Relaxed structures: Fe3Si

In Fe3Si, a fraction x of the Fe atoms was replaced by Co. Every composition used one cell of 12 atoms with 9 of these sites, and the atoms and the lattice relaxed.

Fe2CoSi (I4/mmm), spin-polarized, relaxed in PBEsol:
{"group": "I4/mmm", "cell": {"a": 3.898, "c": 5.52}, "sites": [["Co", "2a", 0, 0, 0], ["Fe", "4d", 0, 0.5, 0.25], ["Si", "2b", 0, 0, 0.5]]}

Fe2CoSi (started in I4/mmm), spin-polarized, relaxed in r2SCAN (doubtful):
{"group": "Immm", "cell": {"a": 3.979, "b": 3.981, "c": 5.64}, "sites": [["Co", "2a", 0, 0, 0], ["Fe", "4j", 0, 0.5, 0.25], ["Si", "2c", 0, 0, 0.5]]}

Fe2Co7Si3 (Immm), spin-polarized, relaxed in r2SCAN:
{"group": "Immm", "cell": {"a": 3.933, "b": 5.57, "c": 11.809}, "sites": [["Co", "2b", 0, 0.5, 0.5], ["Co", "4g", 0, 0.2532, 0], ["Co", "8l", 0, 0.2484, 0.3322], ["Fe", "4j", 0, 0.5, 0.1669], ["Si", "2c", 0, 0, 0.5], ["Si", "4i", 0, 0, 0.1631]]}

Co3Si (I4/mmm), spin-polarized, relaxed in PBEsol:
{"group": "I4/mmm", "cell": {"a": 3.905, "c": 5.478}, "sites": [["Co", "2a", 0, 0, 0], ["Co", "4d", 0, 0.5, 0.25], ["Si", "2b", 0, 0, 0.5]]}

Co3Si (started in I4/mmm), spin-polarized, relaxed in r2SCAN:
{"group": "Immm", "cell": {"a": 3.917, "b": 3.92, "c": 5.543}, "sites": [["Co", "2a", 0, 0, 0], ["Co", "4j", 0, 0.5, 0.2498], ["Si", "2c", 0, 0, 0.5]]}
